Relaxed structures: GaS

Sheets with different numbers of (0001) layers were taken from layered GaS, stacked as in the bulk. Each sheet stands free in vacuum, and its atoms and in-plane lattice relaxed.

A sheet of GaS (R-3m), 4 layers, relaxed in PBE+D3(BJ) (Quantum ESPRESSO):
16
Lattice="3.5963 0 0 -1.7982 3.1145 0 0 0 40.7182" pbc="T T F"
S 1.798 1.038 6.533
Ga 0 0 7.624
Ga 0 0 10.069
S 0 2.076 11.156
S 0 0 14.224
Ga 0 2.076 15.31
Ga 0 2.076 17.753
S 1.798 1.038 18.838
S 0 2.076 21.88
Ga 1.798 1.038 22.965
Ga 1.798 1.038 25.408
S 0 0 26.494
S 1.798 1.038 29.562
Ga 0 0 30.649
Ga 0 0 33.094
S 0 2.076 34.185
